Relaxed structures: Zr3In

In Zr3In, one Zr atom in 27 (site 1 of 2) was replaced by Na, Hf or Ta. All runs used one cell of 36 atoms, in which the atoms and the lattice relaxed.

Na substituting for Zr (site 1 of 2) in Zr3In (I4/mmm), 1 in 27, relaxed in r2SCAN:
{"group": "I4/mmm", "cell": {"a": 13.173, "c": 9.34}, "sites": [["In", "2b", 0, 0, 0.5], ["In", "8h", 0.1666, 0.1666, 0], ["In", "8j", 0, 0.3325, 0.5], ["Na", "2a", 0, 0, 0], ["Zr", "4d", 0, 0.5, 0.25], ["Zr", "8h", 0.1654, 0.1654, 0.5], ["Zr", "8i", 0, 0.3354, 0], ["Zr", "16k", 0.1667, 0.3333, 0.25], ["Zr", "16n", 0, 0.1689, 0.2533]]}

Na substituting for Zr (site 1 of 2) in Zr3In (I4/mmm), 1 in 27, relaxed in PBEsol:
{"group": "I4/mmm", "cell": {"a": 13.035, "c": 9.177}, "sites": [["In", "2b", 0, 0, 0.5], ["In", "8h", 0.1661, 0.1661, 0], ["In", "8j", 0, 0.3323, 0.5], ["Na", "2a", 0, 0, 0], ["Zr", "4d", 0, 0.5, 0.25], ["Zr", "8h", 0.1657, 0.1657, 0.5], ["Zr", "8i", 0, 0.3356, 0], ["Zr", "16k", 0.1667, 0.3333, 0.25], ["Zr", "16n", 0, 0.1685, 0.2534]]}

Hf substituting for Zr (site 1 of 2) in Zr3In (I4/mmm), 1 in 27, relaxed in r2SCAN:
{"group": "I4/mmm", "cell": {"a": 13.108, "c": 9.431}, "sites": [["Hf", "2a", 0, 0, 0], ["In", "2b", 0, 0, 0.5], ["In", "8h", 0.1662, 0.1662, 0], ["In", "8j", 0, 0.3331, 0.5], ["Zr", "4d", 0, 0.5, 0.25], ["Zr", "8h", 0.1668, 0.1668, 0.5], ["Zr", "8i", 0, 0.3339, 0], ["Zr", "16k", 0.1667, 0.3333, 0.25], ["Zr", "16n", 0, 0.1664, 0.2496]]}

Hf substituting for Zr (site 1 of 2) in Zr3In (I4/mmm), 1 in 27, relaxed in PBEsol:
{"group": "I4/mmm", "cell": {"a": 12.985, "c": 9.245}, "sites": [["Hf", "2a", 0, 0, 0], ["In", "2b", 0, 0, 0.5], ["In", "8h", 0.1662, 0.1662, 0], ["In", "8j", 0, 0.3331, 0.5], ["Zr", "4d", 0, 0.5, 0.25], ["Zr", "8h", 0.1669, 0.1669, 0.5], ["Zr", "8i", 0, 0.3341, 0], ["Zr", "16k", 0.1667, 0.3333, 0.25], ["Zr", "16n", 0, 0.1664, 0.2497]]}

Ta substituting for Zr (site 1 of 2) in Zr3In (I4/mmm), 1 in 27, relaxed in r2SCAN:
{"group": "I4/mmm", "cell": {"a": 13.084, "c": 9.41}, "sites": [["In", "2b", 0, 0, 0.5], ["In", "8h", 0.1657, 0.1657, 0], ["In", "8j", 0, 0.3323, 0.5], ["Ta", "2a", 0, 0, 0], ["Zr", "4d", 0, 0.5, 0.25], ["Zr", "8h", 0.1668, 0.1668, 0.5], ["Zr", "8i", 0, 0.3343, 0], ["Zr", "16k", 0.1669, 0.3331, 0.25], ["Zr", "16n", 0, 0.1651, 0.2459]]}

Ta substituting for Zr (site 1 of 2) in Zr3In (I4/mmm), 1 in 27, relaxed in PBEsol:
{"group": "I4/mmm", "cell": {"a": 12.966, "c": 9.221}, "sites": [["In", "2b", 0, 0, 0.5], ["In", "8h", 0.1658, 0.1658, 0], ["In", "8j", 0, 0.3322, 0.5], ["Ta", "2a", 0, 0, 0], ["Zr", "4d", 0, 0.5, 0.25], ["Zr", "8h", 0.1669, 0.1669, 0.5], ["Zr", "8i", 0, 0.3346, 0], ["Zr", "16k", 0.1669, 0.3331, 0.25], ["Zr", "16n", 0, 0.165, 0.2462]]}
